Relaxed structures: ZrIrIn5

One point defect at a time was put into ZrIrIn5: Zr vacancy; In vacancy (12-fold site); Ir vacancy. The perfect cell has 28 atoms. Its lattice was held, and the atoms relaxed.

ZrIrIn5 (P4/mmm), relaxed in r2SCAN+SOC:
{"group": "P4/mmm", "cell": {"a": 4.574, "c": 7.303}, "sites": [["In", "1c", 0.5, 0.5, 0], ["In", "4i", 0, 0.5, 0.2948], ["Ir", "1b", 0, 0, 0.5], ["Zr", "1a", 0, 0, 0]]}

A neutral Zr vacancy in ZrIrIn5 (P4/mmm), 28-atom cell, relaxed in r2SCAN:
{"group": "I4/mmm", "cell": {"a": 9.147, "c": 14.612}, "sites": [["In", "8h", 0.2442, 0.2442, 0], ["In", "16n", 0, 0.2454, 0.1468], ["In", "16n", 0, 0.2521, 0.3539], ["Ir", "4d", 0, 0.5, 0.25], ["Ir", "4e", 0, 0, 0.255], ["Zr", "2b", 0, 0, 0.5], ["Zr", "4c", 0, 0.5, 0]]}

A neutral Zr vacancy in ZrIrIn5 (P4/mmm), 28-atom cell, relaxed in PBEsol:
{"group": "I4/mmm", "cell": {"a": 9.107, "c": 14.443}, "sites": [["In", "8h", 0.2449, 0.2449, 0], ["In", "16n", 0, 0.2456, 0.146], ["In", "16n", 0, 0.2518, 0.3543], ["Ir", "4d", 0, 0.5, 0.25], ["Ir", "4e", 0, 0, 0.2547], ["Zr", "2b", 0, 0, 0.5], ["Zr", "4c", 0, 0.5, 0]]}

A neutral Zr vacancy in ZrIrIn5 (P4/mmm), 28-atom cell, relaxed in r2SCAN+SOC:
{"group": "I4/mmm", "cell": {"a": 9.148, "c": 14.606}, "sites": [["In", "8h", 0.2441, 0.2441, 0], ["In", "16n", 0, 0.2453, 0.1469], ["In", "16n", 0, 0.2521, 0.3538], ["Ir", "4d", 0, 0.5, 0.25], ["Ir", "4e", 0, 0, 0.255], ["Zr", "2b", 0, 0, 0.5], ["Zr", "4c", 0, 0.5, 0]]}

A neutral In vacancy (12-fold site) in ZrIrIn5 (P4/mmm), 28-atom cell, relaxed in r2SCAN:
{"group": "I4/mmm", "cell": {"a": 9.147, "c": 14.612}, "sites": [["In", "2a", 0, 0, 0], ["In", "4c", 0, 0.5, 0], ["In", "16n", 0, 0.2371, 0.3593], ["In", "16n", 0, 0.2551, 0.1509], ["Ir", "8f", 0.25, 0.25, 0.25], ["Zr", "8h", 0.2416, 0.2416, 0]]}

A neutral In vacancy (12-fold site) in ZrIrIn5 (P4/mmm), 28-atom cell, relaxed in PBEsol:
{"group": "I4/mmm", "cell": {"a": 9.107, "c": 14.443}, "sites": [["In", "2a", 0, 0, 0], ["In", "4c", 0, 0.5, 0], ["In", "16n", 0, 0.2368, 0.3604], ["In", "16n", 0, 0.255, 0.1503], ["Ir", "8f", 0.25, 0.25, 0.25], ["Zr", "8h", 0.2406, 0.2406, 0]]}

A neutral In vacancy (12-fold site) in ZrIrIn5 (P4/mmm), 28-atom cell, relaxed in r2SCAN+SOC:
{"group": "I4/mmm", "cell": {"a": 9.148, "c": 14.606}, "sites": [["In", "2b", 0, 0, 0.5], ["In", "4c", 0, 0.5, 0], ["In", "16n", 0, 0.2372, 0.1407], ["In", "16n", 0, 0.255, 0.3492], ["Ir", "8f", 0.25, 0.25, 0.25], ["Zr", "8h", 0.2416, 0.2416, 0.5]]}

A neutral Ir vacancy in ZrIrIn5 (P4/mmm), 28-atom cell, relaxed in r2SCAN:
{"group": "I4/mmm", "cell": {"a": 9.147, "c": 14.612}, "sites": [["In", "8f", 0.25, 0.25, 0.25], ["In", "16n", 0, 0.2419, 0.0997], ["In", "16n", 0, 0.2518, 0.3966], ["Ir", "2b", 0, 0, 0.5], ["Ir", "4c", 0, 0.5, 0], ["Zr", "4d", 0, 0.5, 0.25], ["Zr", "4e", 0, 0, 0.2479]]}

A neutral Ir vacancy in ZrIrIn5 (P4/mmm), 28-atom cell, relaxed in PBEsol:
{"group": "I4/mmm", "cell": {"a": 9.107, "c": 14.443}, "sites": [["In", "8f", 0.25, 0.25, 0.25], ["In", "16n", 0, 0.2413, 0.1002], ["In", "16n", 0, 0.2519, 0.396], ["Ir", "2b", 0, 0, 0.5], ["Ir", "4c", 0, 0.5, 0], ["Zr", "4d", 0, 0.5, 0.25], ["Zr", "4e", 0, 0, 0.2492]]}

A neutral Ir vacancy in ZrIrIn5 (P4/mmm), 28-atom cell, relaxed in r2SCAN+SOC:
{"group": "I4/mmm", "cell": {"a": 9.148, "c": 14.606}, "sites": [["In", "8f", 0.25, 0.25, 0.25], ["In", "16n", 0, 0.2416, 0.0996], ["In", "16n", 0, 0.2519, 0.3967], ["Ir", "2b", 0, 0, 0.5], ["Ir", "4c", 0, 0.5, 0], ["Zr", "4d", 0, 0.5, 0.25], ["Zr", "4e", 0, 0, 0.2485]]}
